Crystal record: WPtAgAl (F-43m)

This crystal was modelled from RuPtAgAl (I-4m2; itself made from Co2NiAl by substitution) by replacing Ru by W.

Method
r2SCAN: meta-GGA DFT (our DFT code), gave the structure
HSE06: hybrid DFT (our DFT code), relaxed for itself
PBEsol: plane-wave DFT (our DFT code), relaxed for itself

Computing times, on virtual CPUs of a shared Intel Xeon server
Method | k-points | One run
r2SCAN (our DFT code) | 11×11×11 | 54 s on 1 CPU
r2SCAN (VASP) | 11×11×11 | not given
PBEsol (our DFT code) | 11×11×11 | 34 s on 1 CPU
SCAN (VASP) | 11×11×11 | not given
TM (VASP) | 11×11×11 | not given
HSE06 (our DFT code) | 9×9×9 | 96 s on 4 CPUs
RPA@r2SCAN (VASP) | n/a | not given
One run is the wall time to compute the 4-atom cell from scratch, at fixed geometry with those k-points, plus any analysis of its bands, orbitals and charges, which differs between methods. The RPA's time for a cell covers about twenty starts of its program, on the primitive cell and several k-meshes, which count as one run.

A machine-learned potential finds that this structure, once disturbed, distorts and gains at least 268 meV per atom. HSE06 tends to make a metal's bands too wide and its moments too large, so a GGA is often nearer to measurement. The density of states is a broadened average over interpolated bands, and can be 20% or more from the value at the Fermi level itself.

Structure
data_WPtAgAl
_symmetry_space_group_name_H-M 'F-43m'
_symmetry_Int_Tables_number 216
_cell_length_a 6.273
_cell_length_b 6.273
_cell_length_c 6.273
_cell_angle_alpha 90
_cell_angle_beta 90
_cell_angle_gamma 90
loop_
_atom_site_label
_atom_site_fract_x
_atom_site_fract_y
_atom_site_fract_z
Al1 0 0 0
W1 0.25 0.25 0.25
Ag1 0 0 0.5
Pt1 0.25 0.25 0.75

Properties
Property | r2SCAN | HSE06 | PBEsol
Formation energy (eV/atom) | 0.282 | 0.308 | 0.238
Volume per atom (Å³) | 15.42 | 15.39 | 15.21
Bulk modulus (GPa) | n/a | 199 | 206
Density of states at E_F (states/eV per atom) | 1.10 | 0.89 | 1.23
Shear modulus (GPa) | n/a | n/a | 49

It has no band gap in r2SCAN, and the states at the Fermi level are mainly W d. It has none in HSE06 either. Local-orbital BLYP in the program SIESTA disagrees on the volume per atom, giving 16.65 Å³.

Stability
At 0 K, r2SCAN finds no imaginary vibration at the zone centre, though the machine-learned potential SevenNet-l3i5 finds it unstable against strain. In r2SCAN it is unstable against its elements. The RPA's numerical error is about 5 meV per atom in a crystal with a clear gap and 15 in one without, or at times three times that, so it doesn't resolve smaller differences. In RPA@r2SCAN (VASP), at the r2SCAN geometry, this crystal's formation energy from the elements is 0.258 eV/atom.